Relaxed structures: SrPd4Si2

One point defect at a time was put into SrPd4Si2: Sr vacancy; Sr interstitial; Pd interstitial. The perfect cell has 28 atoms. Its lattice was held, and the atoms relaxed.

SrPd4Si2 (P42/mnm), relaxed in PBEsol:
{"group": "P4_2/mnm", "cell": {"a": 7.854, "c": 3.757}, "sites": [["Pd", "8i", 0.0796, 0.3288, 0.5], ["Si", "4f", 0.2274, 0.7726, 0.5], ["Sr", "2a", 0, 0, 0]]}

A neutral Sr vacancy in SrPd4Si2 (P42/mnm), 28-atom cell, relaxed in r2SCAN:
{"group": "Cmmm", "cell": {"a": 11.249, "b": 11.249, "c": 7.511}, "sites": [["Pd", "8p", 0.204, 0.3742, 0], ["Pd", "8q", 0.2024, 0.3768, 0.5], ["Pd", "16r", 0.1249, 0.2018, 0.2522], ["Si", "4i", 0, 0.2425, 0], ["Si", "4j", 0, 0.2737, 0.5], ["Si", "8o", 0.2237, 0, 0.2415], ["Sr", "2d", 0, 0, 0.5], ["Sr", "4l", 0, 0.5, 0.2418]]}

A neutral Sr vacancy in SrPd4Si2 (P42/mnm), 28-atom cell, relaxed in PBEsol:
{"group": "Cmmm", "cell": {"a": 11.108, "b": 11.108, "c": 7.514}, "sites": [["Pd", "8p", 0.2044, 0.3735, 0], ["Pd", "8q", 0.2038, 0.3765, 0.5], ["Pd", "16r", 0.1255, 0.2033, 0.2526], ["Si", "4i", 0, 0.2434, 0], ["Si", "4j", 0, 0.2746, 0.5], ["Si", "8o", 0.2229, 0, 0.2417], ["Sr", "2d", 0, 0, 0.5], ["Sr", "4l", 0, 0.5, 0.2416]]}

A neutral Sr interstitial in SrPd4Si2 (P42/mnm), 28-atom cell, relaxed in r2SCAN (doubtful: the cell, or its vacuum, may be too small for this result):
{"group": "P-1", "cell": {"a": 7.511, "b": 7.954, "c": 7.954, "alpha": 90.0, "beta": 90.0, "gamma": 90.0}, "sites": [["Pd", "2i", 0.0102, 0.6481, 0.3679], ["Pd", "2i", 0.0962, 0.3505, 0.9675], ["Pd", "2i", 0.1237, 0.8789, 0.5953], ["Pd", "2i", 0.2319, 0.7106, 0.8817], ["Pd", "2i", 0.2571, 0.1568, 0.4627], ["Pd", "2i", 0.3843, 0.3168, 0.2042], ["Pd", "2i", 0.4177, 0.8293, 0.351], ["Pd", "2i", 0.4598, 0.3755, 0.8859], ["Si", "2i", 0.0585, 0.3457, 0.286], ["Si", "2i", 0.2311, 0.5879, 0.1523], ["Si", "2i", 0.2535, 0.1794, 0.7577], ["Si", "2i", 0.4345, 0.893, 0.6461], ["Sr", "1d", 0.5, 0, 0], ["Sr", "2i", 0.1138, 0.9737, 0.1641], ["Sr", "2i", 0.3147, 0.5255, 0.5696]]}

A neutral Sr interstitial in SrPd4Si2 (P42/mnm), 28-atom cell, relaxed in PBEsol (doubtful: the cell, or its vacuum, may be too small for this result):
{"group": "P-1", "cell": {"a": 7.514, "b": 7.854, "c": 7.854, "alpha": 90.0, "beta": 90.0, "gamma": 90.0}, "sites": [["Pd", "2i", 0.0087, 0.6494, 0.3712], ["Pd", "2i", 0.0937, 0.352, 0.9667], ["Pd", "2i", 0.1213, 0.8834, 0.5966], ["Pd", "2i", 0.2346, 0.71, 0.8793], ["Pd", "2i", 0.2599, 0.1557, 0.4605], ["Pd", "2i", 0.3829, 0.3202, 0.2028], ["Pd", "2i", 0.4156, 0.8303, 0.3496], ["Pd", "2i", 0.4555, 0.3768, 0.8838], ["Si", "2i", 0.056, 0.3462, 0.2865], ["Si", "2i", 0.2339, 0.5933, 0.1549], ["Si", "2i", 0.2498, 0.1771, 0.7582], ["Si", "2i", 0.4326, 0.8898, 0.648], ["Sr", "1d", 0.5, 0, 0], ["Sr", "2i", 0.1156, 0.976, 0.1597], ["Sr", "2i", 0.3154, 0.5241, 0.5662]]}

A neutral Pd interstitial in SrPd4Si2 (P42/mnm), 28-atom cell, relaxed in r2SCAN:
{"group": "Amm2", "cell": {"a": 7.511, "b": 11.249, "c": 11.249}, "sites": [["Pd", "2a", 0, 0, 0.0517], ["Pd", "4d", 0, 0.1191, 0.805], ["Pd", "4d", 0, 0.1292, 0.2469], ["Pd", "4e", 0.5, 0.122, 0.7561], ["Pd", "4e", 0.5, 0.1233, 0.2093], ["Pd", "8f", 0.2167, 0.2072, 0.6266], ["Pd", "8f", 0.2794, 0.2172, 0.3847], ["Si", "4c", 0.2415, 0, 0.715], ["Si", "4c", 0.2518, 0, 0.2631], ["Si", "4d", 0, 0.2193, 0.9876], ["Si", "4e", 0.5, 0.2422, 0.0365], ["Sr", "2a", 0, 0, 0.4914], ["Sr", "2b", 0.5, 0, 0.4919], ["Sr", "4c", 0.3114, 0, 0.9753]]}

A neutral Pd interstitial in SrPd4Si2 (P42/mnm), 28-atom cell, relaxed in PBEsol:
{"group": "Amm2", "cell": {"a": 7.514, "b": 11.108, "c": 11.108}, "sites": [["Pd", "2a", 0, 0, 0.039], ["Pd", "4d", 0, 0.1208, 0.8036], ["Pd", "4d", 0, 0.1281, 0.2376], ["Pd", "4e", 0.5, 0.1236, 0.7662], ["Pd", "4e", 0.5, 0.125, 0.2086], ["Pd", "8f", 0.2241, 0.2068, 0.6277], ["Pd", "8f", 0.2712, 0.2126, 0.3822], ["Si", "4c", 0.2426, 0, 0.7184], ["Si", "4c", 0.253, 0, 0.2672], ["Si", "4d", 0, 0.2199, 0.9918], ["Si", "4e", 0.5, 0.241, 0.0277], ["Sr", "2a", 0, 0, 0.4923], ["Sr", "2b", 0.5, 0, 0.4964], ["Sr", "4c", 0.3142, 0, 0.9805]]}
